Relaxed structures: La2RhPt3Sn4

Hydrostatic pressure was applied to La2RhPt3Sn4. The atoms and the lattice relaxed at each pressure.

La2RhPt3Sn4 (P-4m2), relaxed in BLYP (SIESTA):
{"group": "P-4m2", "cell": {"a": 4.712, "c": 11.035}, "sites": [["La", "2g", 0, 0.5, 0.2384], ["Pt", "1b", 0.5, 0.5, 0], ["Pt", "2g", 0, 0.5, 0.6343], ["Rh", "1a", 0, 0, 0], ["Sn", "1c", 0.5, 0.5, 0.5], ["Sn", "1d", 0, 0, 0.5], ["Sn", "2g", 0, 0.5, 0.8766]]}

La2RhPt3Sn4 (P-4m2), at 2 GPa, relaxed in r2SCAN (VASP):
{"group": "P-4m2", "cell": {"a": 4.541, "c": 10.746}, "sites": [["La", "2g", 0, 0.5, 0.2456], ["Pt", "1b", 0.5, 0.5, 0], ["Pt", "2g", 0, 0.5, 0.6316], ["Rh", "1a", 0, 0, 0], ["Sn", "1c", 0.5, 0.5, 0.5], ["Sn", "1d", 0, 0, 0.5], ["Sn", "2g", 0, 0.5, 0.8742]]}

La2RhPt3Sn4 (P-4m2), at 2 GPa, relaxed in PBEsol (GPAW):
{"group": "P-4m2", "cell": {"a": 4.5, "c": 10.69}, "sites": [["La", "2g", 0, 0.5, 0.2459], ["Pt", "1b", 0.5, 0.5, 0], ["Pt", "2g", 0, 0.5, 0.632], ["Rh", "1a", 0, 0, 0], ["Sn", "1c", 0.5, 0.5, 0.5], ["Sn", "1d", 0, 0, 0.5], ["Sn", "2g", 0, 0.5, 0.8733]]}

La2RhPt3Sn4 (P-4m2), at 2 GPa, relaxed in BLYP (SIESTA):
{"group": "P-4m2", "cell": {"a": 4.664, "c": 11.025}, "sites": [["La", "2g", 0, 0.5, 0.2395], ["Pt", "1b", 0.5, 0.5, 0], ["Pt", "2g", 0, 0.5, 0.6349], ["Rh", "1a", 0, 0, 0], ["Sn", "1c", 0.5, 0.5, 0.5], ["Sn", "1d", 0, 0, 0.5], ["Sn", "2g", 0, 0.5, 0.8756]]}

La2RhPt3Sn4 (P-4m2), at 4 GPa, relaxed in r2SCAN (VASP):
{"group": "P-4m2", "cell": {"a": 4.511, "c": 10.724}, "sites": [["La", "2g", 0, 0.5, 0.2459], ["Pt", "1b", 0.5, 0.5, 0], ["Pt", "2g", 0, 0.5, 0.632], ["Rh", "1a", 0, 0, 0], ["Sn", "1c", 0.5, 0.5, 0.5], ["Sn", "1d", 0, 0, 0.5], ["Sn", "2g", 0, 0.5, 0.8736]]}

La2RhPt3Sn4 (P-4m2), at 4 GPa, relaxed in PBEsol (GPAW):
{"group": "P-4m2", "cell": {"a": 4.47, "c": 10.671}, "sites": [["La", "2g", 0, 0.5, 0.2462], ["Pt", "1b", 0.5, 0.5, 0], ["Pt", "2g", 0, 0.5, 0.6324], ["Rh", "1a", 0, 0, 0], ["Sn", "1c", 0.5, 0.5, 0.5], ["Sn", "1d", 0, 0, 0.5], ["Sn", "2g", 0, 0.5, 0.8727]]}

La2RhPt3Sn4 (P-4m2), at 4 GPa, relaxed in BLYP (SIESTA):
{"group": "P-4m2", "cell": {"a": 4.623, "c": 10.999}, "sites": [["La", "2g", 0, 0.5, 0.2411], ["Pt", "1b", 0.5, 0.5, 0], ["Pt", "2g", 0, 0.5, 0.6353], ["Rh", "1a", 0, 0, 0], ["Sn", "1c", 0.5, 0.5, 0.5], ["Sn", "1d", 0, 0, 0.5], ["Sn", "2g", 0, 0.5, 0.8749]]}

La2RhPt3Sn4 (P-4m2), at 6 GPa, relaxed in r2SCAN (VASP):
{"group": "P-4m2", "cell": {"a": 4.483, "c": 10.705}, "sites": [["La", "2g", 0, 0.5, 0.2462], ["Pt", "1b", 0.5, 0.5, 0], ["Pt", "2g", 0, 0.5, 0.6324], ["Rh", "1a", 0, 0, 0], ["Sn", "1c", 0.5, 0.5, 0.5], ["Sn", "1d", 0, 0, 0.5], ["Sn", "2g", 0, 0.5, 0.8731]]}

La2RhPt3Sn4 (P-4m2), at 6 GPa, relaxed in PBEsol (GPAW):
{"group": "P-4m2", "cell": {"a": 4.442, "c": 10.655}, "sites": [["La", "2g", 0, 0.5, 0.2465], ["Pt", "1b", 0.5, 0.5, 0], ["Pt", "2g", 0, 0.5, 0.6327], ["Rh", "1a", 0, 0, 0], ["Sn", "1c", 0.5, 0.5, 0.5], ["Sn", "1d", 0, 0, 0.5], ["Sn", "2g", 0, 0.5, 0.8722]]}

La2RhPt3Sn4 (P-4m2), at 6 GPa, relaxed in BLYP (SIESTA):
{"group": "P-4m2", "cell": {"a": 4.587, "c": 10.978}, "sites": [["La", "2g", 0, 0.5, 0.2421], ["Pt", "1b", 0.5, 0.5, 0], ["Pt", "2g", 0, 0.5, 0.6357], ["Rh", "1a", 0, 0, 0], ["Sn", "1c", 0.5, 0.5, 0.5], ["Sn", "1d", 0, 0, 0.5], ["Sn", "2g", 0, 0.5, 0.8743]]}
